Monoclinic Pb2HfTiN4 from first principles

This crystal was built from SnGeN2 (Ima2) by replacing Sn by Pb, then replacing Ge by Ti, then making a 1 + 1 superlattice of Ti and Hf (010) planes.

Method
We optimised the atoms and lattice with plane-wave PBEsol, keeping the symmetry. We then ran the hybrid PBEsol0 on the result. For comparison we relaxed it with the machine-learned potential PET-OMat-S.

Computing times, on virtual CPUs of a shared Intel Xeon (Granite Rapids) server
Method | k-points | One run
PBEsol | 6×6×6 | 2.4 min on 1 CPU
r2SCAN | 6×6×6 | 70 s on 1 CPU
PBEsol0 | 3×3×3 | 3 min on 1 CPU
PET-OMat-S | n/a | under 1 s on 1 CPU
One run is the wall time to compute the 8-atom cell from scratch, at fixed geometry with those k-points, plus any analysis of its bands, orbitals and charges, which differs between methods.

The PBEsol0 k-mesh misses a band edge, which was reached by a step of 0.45 eV along the PBEsol bands. Spin-orbit coupling is left out of the properties listed below, though the crystal holds Pb. In PBEsol, the conduction edge lies off the points of symmetry and was only roughly located, which at times puts the electron mass 10% or more off. In PBEsol, the valence edge lies off the points of symmetry and was only roughly located, which at times puts the hole mass 10% or more off.

Structure
The crystal is monoclinic (Cm). Its primitive cell in POSCAR format:
Pb2HfTiN4
1.0
-5.4064 0 0.0251
-2.6839 3.0112 -4.0691
-2.6839 -3.0112 -4.0691
N Hf Ti Pb
4 1 1 2
Direct
0.2692 0.1007 0.6007
0.953 0.8877 0.3877
0.5978 0.511 0.5015
0.5978 0.0015 0.011
0.8754 0.1168 0.6168
0.6088 0.8817 0.3817
0.4087 0.6398 0.1398
0.1894 0.3607 0.8607

Properties
Property | Method and value
Band gap (eV) | PBEsol gives 1.96, PBEsol0 gives 3.44
Formation energy (eV/atom) | PBEsol gives −0.687, PET-OMat-S gives −0.698
Volume per atom (Å³) | PBEsol gives 16.61, PET-OMat-S gives 17.25
Bulk modulus (GPa) | PBEsol gives 82, PET-OMat-S gives 76
Harmonic-mean electron mass (m_e) | PBEsol gives 0.447
Harmonic-mean hole mass (m_e) | PBEsol gives 0.73

In PBEsol the gap is indirect; the valence edge is mainly N p and Pb s.

Stability
At 0 K, PBEsol finds no imaginary vibration at the zone centre.